Computed properties of Hf2Te5Se (Pm)

This crystal was derived from HfSe3 (P21/m) by replacing 83.3% of the Se by Te in an ordered pattern.

How was it computed?
Our DFT code relaxed the cell in r2SCAN+D3(BJ), with our DFT code's soft PAW datasets, plane waves to 500 eV, Gaussian smearing of 0.1 eV. A copy was also relaxed with the hybrid HSE06+D3(BJ) (our DFT code), rVV10 (our DFT code) and BEEF-vdW (VASP).

Computing times, on virtual CPUs of a shared Intel Xeon server
Method | k-points | One run
r2SCAN+D3(BJ) (our DFT code) | 7×11×4 | 4.3 min on 4 CPUs
rVV10 (our DFT code) | 7×11×4 | 4.3 min on 2 CPUs
BEEF-vdW (VASP) | 7×11×4 | not given
HSE06+D3(BJ) (our DFT code) | 6×9×3 | 5.4 min on 8 CPUs
One run is the wall time to compute the 8-atom cell from scratch, at fixed geometry with those k-points, plus any analysis of its bands, orbitals and charges, which differs between methods.

HSE06+D3(BJ) (our DFT code): In tests on layered crystals, this functional made a layer's own lattice about 1% too small, and put the layers about 3% too close. HSE06+D3(BJ) tends to make a metal's bands too wide and its moments too large, so a GGA is often nearer to measurement. BEEF-vdW is a GGA with nonlocal correlation for dispersion forces, fitted with surface chemistry in mind. The density of states is a broadened average over interpolated bands, and can be 20% or more from the value at the Fermi level itself.

Where are the atoms?
The crystal is monoclinic (Pm). Its primitive cell in POSCAR format:
Hf2Te5Se
1.0
5.8068 0 -0.0441
0 3.901 0
-1.4064 0 9.9937
Se Te Hf
1 5 2
Direct
0.0524 0.75 0.8126
0.9215 0.25 0.1716
0.6154 0.75 0.8453
0.3992 0.25 0.1604
0.7365 0.75 0.4495
0.2679 0.25 0.5562
0.2091 0.75 0.3351
0.798 0.25 0.6693

What does the calculation predict?
Property | r2SCAN+D3(BJ) | HSE06+D3(BJ) | rVV10 | BEEF-vdW
Formation energy (eV/atom) | −0.793 | −0.853 | −0.612 | −0.639
Volume per atom (Å³) | 28.27 | 25.73 | 28.96 | 29.95
Bulk modulus (GPa) | n/a | n/a | 38 | n/a
Density of states within 0.4 eV of E_F (states/eV per atom) | 0.24 | 0.22 | 0.34 | 0.28
Shear modulus (GPa) | n/a | n/a | 19 | n/a

It has no band gap in r2SCAN+D3(BJ), and the states at the Fermi level are mainly Te p. It has none in HSE06+D3(BJ) either.

What is known of its stability?
At 0 K, r2SCAN+D3(BJ) finds no imaginary vibration at the zone centre. Its r2SCAN+D3(BJ) energy of mixing from HfSe3 and HfTe3 in the P21/m structure is +10 meV/atom.